Relaxed structures: CoSi2

One point defect at a time was put into CoSi2: Si vacancy; Si-on-Co antisite. The perfect cell has 24 atoms. Its lattice was held, and the atoms relaxed.

A neutral Si vacancy in CoSi2 (Fm-3m), 24-atom cell, relaxed in PBEsol (VASP):
{"group": "F-43m", "cell": {"a": 10.625}, "sites": [["Co", "16e", 0.1248, 0.1248, 0.1248], ["Co", "16e", 0.1258, 0.1258, 0.6258], ["Si", "4a", 0, 0, 0], ["Si", "4b", 0, 0, 0.5], ["Si", "4c", 0.25, 0.25, 0.25], ["Si", "24f", 0, 0, 0.2494], ["Si", "24g", 0.0009, 0.25, 0.25]]}

A neutral Si-on-Co antisite in CoSi2 (Fm-3m), 24-atom cell, relaxed in PBEsol (VASP):
{"group": "Fm-3m", "cell": {"a": 10.625}, "sites": [["Co", "4b", 0, 0, 0.5], ["Co", "24d", 0, 0.25, 0.25], ["Si", "4a", 0, 0, 0], ["Si", "32f", 0.1231, 0.1231, 0.3769], ["Si", "32f", 0.1328, 0.1328, 0.1328]]}
